Relaxed structures: LuY2Ni3Sb3

A uniaxial stress strained LuY2Ni3Sb3 along [11-20]. Positive strain is tensile. Indices refer to the conventional cell of the ordered crystal (P3m1). On the cubic axes of the simpler crystal in which Y and Lu aren't told apart, [11-20] is of the type <110>. The atoms and the rest of the lattice relaxed, so that the only stress is the imposed one.

LuY2Ni3Sb3 (P3m1), -2% uniaxial strain along [11-20], relaxed in PBE (VASP):
{"group": "Cm", "cell": {"a": 7.79, "b": 4.387, "c": 11.032, "beta": 90.2}, "sites": [["Lu", "2a", 0.001, 0, 0.5006], ["Ni", "2a", 0.1657, 0.5, 0.0832], ["Ni", "2a", 0.3326, 0, 0.4196], ["Ni", "2a", 0.4994, 0.5, 0.7456], ["Sb", "2a", 0.1663, 0.5, 0.3366], ["Sb", "2a", 0.3331, 0, 0.6636], ["Sb", "2a", 0.4997, 0.5, 0.9996], ["Y", "2a", 0.1679, 0.5, 0.8328], ["Y", "2a", 0.3344, 0, 0.1685]]}

LuY2Ni3Sb3 (P3m1), -1% uniaxial strain along [11-20], relaxed in PBE (VASP):
{"group": "Cm", "cell": {"a": 7.771, "b": 4.432, "c": 10.998, "beta": 90.1}, "sites": [["Lu", "2a", 0.0005, 0, 0.5003], ["Ni", "2a", 0.1662, 0.5, 0.0835], ["Ni", "2a", 0.333, 0, 0.4197], ["Ni", "2a", 0.4997, 0.5, 0.7458], ["Sb", "2a", 0.1665, 0.5, 0.3367], ["Sb", "2a", 0.3333, 0, 0.6638], ["Sb", "2a", 0.4999, 0.5, 0.9996], ["Y", "2a", 0.1673, 0.5, 0.8325], ["Y", "2a", 0.3338, 0, 0.1681]]}

LuY2Ni3Sb3 (P3m1), +1% uniaxial strain along [11-20], relaxed in PBE (VASP):
{"group": "Cm", "cell": {"a": 7.737, "b": 4.521, "c": 10.934, "beta": 90.11}, "sites": [["Lu", "2a", 0.0005, 0, 0.4997], ["Ni", "2a", 0.1663, 0.5, 0.4199], ["Ni", "2a", 0.3328, 0, 0.084], ["Ni", "2a", 0.4996, 0.5, 0.7464], ["Sb", "2a", 0.1666, 0.5, 0.6641], ["Sb", "2a", 0.3332, 0, 0.3367], ["Sb", "2a", 0.4999, 0.5, 0.9997], ["Y", "2a", 0.1671, 0.5, 0.1675], ["Y", "2a", 0.3339, 0, 0.8321]]}

LuY2Ni3Sb3 (P3m1), +2% uniaxial strain along [11-20], relaxed in PBE (VASP):
{"group": "Cm", "cell": {"a": 7.721, "b": 4.566, "c": 10.904, "beta": 90.21}, "sites": [["Lu", "2a", 0.0009, 0, 0.4995], ["Ni", "2a", 0.1658, 0.5, 0.42], ["Ni", "2a", 0.3323, 0, 0.0843], ["Ni", "2a", 0.4993, 0.5, 0.7467], ["Sb", "2a", 0.1667, 0.5, 0.6642], ["Sb", "2a", 0.3331, 0, 0.3366], ["Sb", "2a", 0.4999, 0.5, 0.9997], ["Y", "2a", 0.1676, 0.5, 0.1672], ["Y", "2a", 0.3344, 0, 0.8319]]}

LuY2Ni3Sb3 (P3m1), +2% uniaxial strain along [11-20], other dimensions held, relaxed in PBE (VASP):
{"group": "Cm", "cell": {"a": 7.754, "b": 4.566, "c": 10.965, "beta": 90.0}, "sites": [["Lu", "2a", 0.0006, 0, 0.4996], ["Ni", "2a", 0.166, 0.5, 0.42], ["Ni", "2a", 0.3325, 0, 0.0841], ["Ni", "2a", 0.4995, 0.5, 0.7464], ["Sb", "2a", 0.1667, 0.5, 0.6641], ["Sb", "2a", 0.3332, 0, 0.3366], ["Sb", "2a", 0.4999, 0.5, 0.9997], ["Y", "2a", 0.1673, 0.5, 0.1674], ["Y", "2a", 0.3342, 0, 0.832]]}
